Relaxed structures: Ti5Fe4Ga

Films of Ti5Fe4Ga with (101) faces were cut to different thicknesses. Each has the bulk's composition, and bare surfaces. Indices refer to the conventional cell of the ordered crystal (P4/mmm). The in-plane lattice was held at the bulk's, and all atoms relaxed.

The (101) surface of Ti5Fe4Ga (P4/mmm), 5.7 Å film, relaxed in r2SCAN:
20
Lattice="15.6031 0 0 0 2.9399 0 0 0 18.182" pbc="T T F"
Ti 9.234 0 6.667
Fe 1.221 1.47 6.778
Ga 7.006 1.47 7.137
Ti 12.183 0 7.223
Fe 4.345 1.47 7.417
Ti 15.184 0 7.61
Ti 2.475 0 8.139
Fe 10.446 1.47 8.124
Ti 5.406 0 8.828
Fe 13.294 1.47 8.756
Ti 8.549 0 9.354
Fe 0.661 1.47 9.426
Ti 11.48 0 10.043
Fe 3.51 1.47 10.058
Ti 14.375 0 10.572
Fe 9.61 1.47 10.765
Ti 1.772 0 10.959
Ga 6.95 1.47 11.044
Fe 12.734 1.47 11.404
Ti 4.722 0 11.515

The (101) surface of Ti5Fe4Ga (P4/mmm), 5.7 Å film, relaxed in PBEsol:
20
Lattice="15.5424 0 0 0 2.9155 0 0 0 18.182" pbc="T T F"
Ti 9.221 0 6.683
Fe 1.21 1.458 6.828
Ga 6.963 1.458 7.101
Ti 12.151 0 7.223
Fe 4.351 1.458 7.466
Ti 15.122 0 7.626
Fe 10.395 1.458 8.113
Ti 2.47 0 8.168
Fe 13.243 1.458 8.741
Ti 5.404 0 8.844
Ti 8.497 0 9.338
Fe 0.658 1.458 9.441
Ti 11.431 0 10.014
Fe 3.506 1.458 10.069
Ti 14.321 0 10.556
Fe 9.551 1.458 10.715
Ti 1.751 0 10.959
Ga 6.938 1.458 11.081
Fe 12.691 1.458 11.354
Ti 4.68 0 11.499

The (101) surface of Ti5Fe4Ga (P4/mmm), 8.6 Å film, relaxed in r2SCAN:
30
Lattice="15.6031 0 0 0 2.9399 0 0 0 21.0459" pbc="T T F"
Ti 9.271 0 6.679
Fe 1.275 1.47 6.772
Ga 7.03 1.47 7.115
Ti 12.229 0 7.206
Fe 4.257 1.47 7.309
Ti 15.204 0 7.569
Ti 2.462 0 8.192
Fe 10.504 1.47 8.189
Ti 5.321 0 8.696
Fe 13.329 1.47 8.77
Ti 8.618 0 9.28
Fe 0.641 1.47 9.392
Ti 11.57 0 10.005
Fe 3.616 1.47 10.031
Ti 14.505 0 10.523
Ga 6.703 1.47 10.523
Ti 1.836 0 11.041
Fe 9.79 1.47 11.015
Fe 12.765 1.47 11.654
Ti 4.789 0 11.766
Fe 0.077 1.47 12.276
Ti 8.086 0 12.35
Ti 10.944 0 12.854
Fe 2.903 1.47 12.856
Ti 13.805 0 13.476
Fe 9.149 1.47 13.737
Ti 1.177 0 13.839
Ga 6.376 1.47 13.931
Fe 12.131 1.47 14.274
Ti 4.135 0 14.367

The (101) surface of Ti5Fe4Ga (P4/mmm), 8.6 Å film, relaxed in PBEsol:
30
Lattice="15.5424 0 0 0 2.9155 0 0 0 21.0459" pbc="T T F"
Ti 9.262 0 6.706
Fe 1.27 1.458 6.822
Ga 7.011 1.458 7.122
Ti 12.188 0 7.223
Fe 4.245 1.458 7.348
Ti 15.144 0 7.596
Ti 2.454 0 8.23
Fe 10.464 1.458 8.2
Ti 5.307 0 8.71
Fe 13.284 1.458 8.772
Ti 8.595 0 9.288
Fe 0.633 1.458 9.405
Ti 11.529 0 10.004
Fe 3.602 1.458 10.047
Ti 14.448 0 10.523
Ga 6.677 1.458 10.523
Ti 1.825 0 11.042
Fe 9.752 1.458 10.999
Fe 12.721 1.458 11.641
Ti 4.759 0 11.757
Ti 8.047 0 12.336
Fe 0.07 1.458 12.274
Ti 10.9 0 12.816
Fe 2.89 1.458 12.846
Ti 13.753 0 13.45
Fe 9.109 1.458 13.698
Ti 1.166 0 13.822
Ga 6.343 1.458 13.923
Fe 12.084 1.458 14.224
Ti 4.092 0 14.34

The (101) surface of Ti5Fe4Ga (P4/mmm), 11.5 Å film, relaxed in r2SCAN:
40
Lattice="15.6031 0 0 0 2.9399 0 0 0 23.9098" pbc="T T F"
Ti 9.277 0 6.706
Fe 1.265 1.47 6.751
Ga 7.03 1.47 7.087
Ti 12.214 0 7.204
Fe 4.238 1.47 7.283
Ti 15.195 0 7.549
Ti 2.448 0 8.174
Fe 10.508 1.47 8.218
Ti 5.318 0 8.639
Fe 13.335 1.47 8.759
Ti 8.608 0 9.282
Fe 0.643 1.47 9.373
Ti 11.591 0 9.995
Fe 3.608 1.47 9.991
Ti 14.511 0 10.493
Ga 6.634 1.47 10.516
Ti 1.804 0 11.058
Fe 9.872 1.47 11.087
Ti 4.65 0 11.699
Fe 12.786 1.47 11.683
Ti 8.207 0 12.21
Fe 0.071 1.47 12.226
Fe 2.985 1.47 12.822
Ti 11.053 0 12.851
Ti 13.949 0 13.417
Ga 6.223 1.47 13.394
Ti 1.267 0 13.915
Fe 9.249 1.47 13.919
Fe 12.214 1.47 14.537
Ti 4.249 0 14.627
Fe 15.125 1.47 15.151
Ti 7.539 0 15.27
Ti 10.41 0 15.736
Fe 2.35 1.47 15.692
Ti 13.265 0 16.361
Fe 8.619 1.47 16.627
Ti 0.643 0 16.706
Ga 5.827 1.47 16.823
Ti 3.581 0 17.203
Fe 11.592 1.47 17.159

The (101) surface of Ti5Fe4Ga (P4/mmm), 11.5 Å film, relaxed in PBEsol:
40
Lattice="15.5424 0 0 0 2.9155 0 0 0 23.9098" pbc="T T F"
Ti 9.266 0 6.747
Fe 1.251 1.458 6.807
Ga 7.013 1.458 7.114
Ti 12.171 0 7.236
Fe 4.232 1.458 7.335
Ti 15.133 0 7.575
Ti 2.438 0 8.214
Fe 10.463 1.458 8.246
Ti 5.31 0 8.675
Fe 13.284 1.458 8.772
Ti 8.588 0 9.306
Fe 0.629 1.458 9.389
Ti 11.546 0 10.012
Fe 3.579 1.458 10.008
Ti 14.45 0 10.501
Ga 6.623 1.458 10.544
Ti 1.781 0 11.063
Fe 9.844 1.458 11.093
Ti 4.61 0 11.685
Fe 12.743 1.458 11.686
Ti 8.197 0 12.225
Fe 0.064 1.458 12.224
Ti 11.026 0 12.847
Fe 2.963 1.458 12.817
Ti 13.899 0 13.408
Ga 6.184 1.458 13.366
Ti 1.261 0 13.897
Fe 9.228 1.458 13.902
Fe 12.178 1.458 14.52
Ti 4.219 0 14.603
Fe 15.065 1.458 15.138
Ti 7.497 0 15.234
Ti 10.369 0 15.695
Fe 2.344 1.458 15.664
Ti 13.216 0 16.335
Fe 8.575 1.458 16.575
Ti 0.636 0 16.674
Ga 5.794 1.458 16.796
Fe 11.556 1.458 17.102
Ti 3.541 0 17.163
